Computed properties of PbBi5 (P-62m)

This crystal was modelled from InBi5 (P-62m; itself made from MgBi5 by substitution) by replacing In by Ga, then replacing Ga by Pb.

PBEsol: plane-wave DFT (VASP), gave the structure
PET-OMat-S: machine-learned potential, relaxed for itself

Computing times, on virtual CPUs of a shared server
Method | k-points | One run
PBEsol (VASP) | 7×7×7 | 1.7 min on 1 CPU
r2SCAN (VASP) | 7×7×7 | 4.3 min on 1 CPU
PET-OMat-S | n/a | under 1 s on 1 CPU
One run is the wall time to compute the 6-atom cell from scratch, at fixed geometry with those k-points, plus any analysis of its bands, orbitals and charges, which differs between methods.

A machine-learned potential finds that this structure, once disturbed, distorts and gains at least 61 meV per atom. The density of states is a broadened average over interpolated bands, and can be 20% or more from the value at the Fermi level itself. A review of the runs doubts the density of states from PBEsol (VASP) and r2SCAN (VASP), as the k-mesh, or the interpolation on it, may be too coarse.

Formation energy (eV/atom): PBEsol gives 0.068, PET-OMat-S gives 0.151
Volume per atom (Å³): PBEsol gives 30.07, PET-OMat-S gives 31.44
Density of states at E_F (states/eV per atom): PBEsol gives 0.56

It has no band gap in PBEsol, and the states at the Fermi level are mainly Bi p. With 10×10×9 k-points in place of 7×7×7, PBEsol gives a density of states at E_F of 0.62 states/eV per atom.

At 0 K, PET-OMat-S finds it unstable, with imaginary vibration at the zone centre (down to 37i cm⁻¹). In PBEsol it is unstable against its elements.

The crystal is hexagonal (P-62m). Its primitive cell in fractional coordinates:
a, b, c = 6.098, 6.098, 5.602 Å; α, β, γ = 90°, 90°, 120°
Pb 0 0 0.5
Bi 0.6667 0.3333 0.5
Bi 0.3366 0 0
Bi 0.6634 0.6634 0
Bi 0 0.3366 0
Bi 0.3333 0.6667 0.5